Relaxed structures: Zr2CN

Films of Zr2CN with (110) faces were cut to different thicknesses. Each has the bulk's composition, and bare surfaces. The in-plane lattice was held at the bulk's, and all atoms relaxed.

The (110) surface of Zr2CN (P4/mmm), 11.5 Å film, relaxed in PBEsol:
20
Lattice="4.6087 0 0 0 4.6124 0 0 0 22.2251" pbc="T T F"
C 2.304 0 6.466
Zr 0 0 6.628
N 0 2.306 6.567
Zr 2.304 2.306 6.591
C 2.304 2.306 8.749
N 0 0 8.763
Zr 2.304 0 8.847
Zr 0 2.306 8.871
Zr 0 0 11.113
C 2.304 0 11.113
N 0 2.306 11.113
Zr 2.304 2.306 11.113
Zr 2.304 0 13.378
Zr 0 2.306 13.354
N 0 0 13.462
C 2.304 2.306 13.476
Zr 0 0 15.597
Zr 2.304 2.306 15.634
N 0 2.306 15.658
C 2.304 0 15.759

The (110) surface of Zr2CN (P4/mmm), 13.8 Å film, relaxed in PBEsol:
24
Lattice="4.6087 0 0 0 4.6124 0 0 0 24.5313" pbc="T T F"
C 2.304 0 6.455
N 0 2.306 6.534
Zr 0 0 6.623
Zr 2.304 2.306 6.568
N 0 0 8.781
Zr 2.304 0 8.823
Zr 0 2.306 8.827
C 2.304 2.306 8.752
Zr 0 0 11.092
C 2.304 0 11.121
N 0 2.306 11.144
Zr 2.304 2.306 11.117
N 0 0 13.388
Zr 2.304 0 13.414
Zr 0 2.306 13.439
C 2.304 2.306 13.41
Zr 0 0 15.705
Zr 2.304 2.306 15.708
C 2.304 0 15.779
N 0 2.306 15.75
Zr 0 2.306 17.909
N 0 0 17.997
Zr 2.304 0 17.963
C 2.304 2.306 18.077
